Relaxed structures: SrCaCuAl

In SrCaCuAl, a fraction x of the Cu atoms was replaced by Co. Every composition used one cell of 12 atoms with 3 of these sites, and the atoms and the lattice relaxed.

SrCaCuAl (Cm), relaxed in r2SCAN:
{"group": "Cm", "cell": {"a": 7.553, "b": 4.363, "c": 8.088, "beta": 108.13}, "sites": [["Al", "2a", 0.2387, 0, 0.7159], ["Ca", "2a", 0.3246, 0.5, 0.4739], ["Cu", "2a", 0.0715, 0.5, 0.7145], ["Sr", "2a", 0.498, 0.5, 0.9941]]}

SrCaCuAl (Cm), relaxed in PBEsol:
{"group": "Cm", "cell": {"a": 7.501, "b": 4.33, "c": 7.864, "beta": 108.44}, "sites": [["Al", "2a", 0.2614, 0.5, 0.2842], ["Ca", "2a", 0.1759, 0, 0.5289], ["Cu", "2a", 0.4285, 0, 0.2855], ["Sr", "2a", 0.0014, 0, 0.0031]]}

Sr3Ca3CoCu2Al3 (Cm), relaxed in PBEsol:
{"group": "Cm", "cell": {"a": 7.352, "b": 12.736, "c": 7.983, "beta": 107.8}, "sites": [["Al", "2a", 0.0847, 0, 0.2827], ["Al", "4b", 0.0995, 0.3379, 0.2842], ["Ca", "2a", 0.0158, 0.5, 0.5309], ["Ca", "4b", 0.0076, 0.1633, 0.5326], ["Co", "2a", 0.26, 0.5, 0.2807], ["Cu", "4b", 0.262, 0.1667, 0.286], ["Sr", "2a", 0.34, 0, 0.0016], ["Sr", "4b", 0.3315, 0.3354, 0.0016]]}

Sr3Ca3CoCu2Al3 (Cm), relaxed in HSE06:
{"group": "Cm", "cell": {"a": 7.366, "b": 12.852, "c": 8.347, "beta": 107.77}, "sites": [["Al", "2a", 0.0753, 0, 0.2826], ["Al", "4b", 0.1032, 0.3414, 0.2826], ["Ca", "2a", 0.0194, 0.5, 0.5324], ["Ca", "4b", 0.012, 0.164, 0.5352], ["Co", "2a", 0.2591, 0.5, 0.2837], ["Cu", "4b", 0.2608, 0.1665, 0.2844], ["Sr", "2a", 0.3367, 0, 0.0012], ["Sr", "4b", 0.3295, 0.3349, 0.0003]]}

Sr3Ca3CoCu2Al3 (Cm), relaxed in HSE12:
{"group": "Cm", "cell": {"a": 7.362, "b": 12.832, "c": 8.388, "beta": 107.76}, "sites": [["Al", "2a", 0.0734, 0, 0.2825], ["Al", "4b", 0.1039, 0.3423, 0.2822], ["Ca", "2a", 0.0198, 0.5, 0.5327], ["Ca", "4b", 0.0123, 0.1641, 0.5355], ["Co", "2a", 0.2598, 0.5, 0.2853], ["Cu", "4b", 0.2606, 0.1666, 0.2838], ["Sr", "2a", 0.3361, 0, 0.0011], ["Sr", "4b", 0.3294, 0.3346, 0.0001]]}

Sr3Ca3Co2CuAl3 (Cm), relaxed in PBEsol:
{"group": "Cm", "cell": {"a": 7.235, "b": 12.514, "c": 8.063, "beta": 107.32}, "sites": [["Al", "2a", 0.3952, 0.5, 0.7155], ["Al", "4b", 0.4106, 0.1715, 0.717], ["Ca", "2a", 0.4935, 0, 0.4662], ["Ca", "4b", 0.4875, 0.3307, 0.4676], ["Co", "4b", 0.2393, 0.3333, 0.7185], ["Cu", "2a", 0.2379, 0, 0.7142], ["Sr", "2a", 0.1705, 0.5, 0.9977], ["Sr", "4b", 0.1633, 0.1683, 0.9978]]}

Sr3Ca3Co2CuAl3 (Cm), relaxed in HSE12:
{"group": "Cm", "cell": {"a": 7.282, "b": 12.613, "c": 8.299, "beta": 106.98}, "sites": [["Al", "2a", 0.384, 0.5, 0.7153], ["Al", "4b", 0.4166, 0.177, 0.7183], ["Ca", "2a", 0.4888, 0, 0.4659], ["Ca", "4b", 0.4894, 0.3324, 0.4683], ["Co", "4b", 0.2394, 0.3333, 0.718], ["Cu", "2a", 0.239, 0, 0.7167], ["Sr", "2a", 0.1683, 0.5, 0.9956], ["Sr", "4b", 0.1638, 0.1668, 0.9963]]}

SrCaCoAl (Cm), relaxed in r2SCAN:
{"group": "Cm", "cell": {"a": 7.17, "b": 4.14, "c": 8.316, "beta": 106.65}, "sites": [["Al", "2a", 0.2613, 0.5, 0.284], ["Ca", "2a", 0.1765, 0, 0.5301], ["Co", "2a", 0.4272, 0, 0.2818], ["Sr", "2a", 0.0022, 0, 0.0057]]}

SrCaCoAl (Cm), relaxed in PBEsol:
{"group": "Cm", "cell": {"a": 7.137, "b": 4.12, "c": 8.074, "beta": 107.08}, "sites": [["Al", "2a", 0.2613, 0.5, 0.2839], ["Ca", "2a", 0.177, 0, 0.5318], ["Co", "2a", 0.4273, 0, 0.2818], ["Sr", "2a", 0.0017, 0, 0.0042]]}
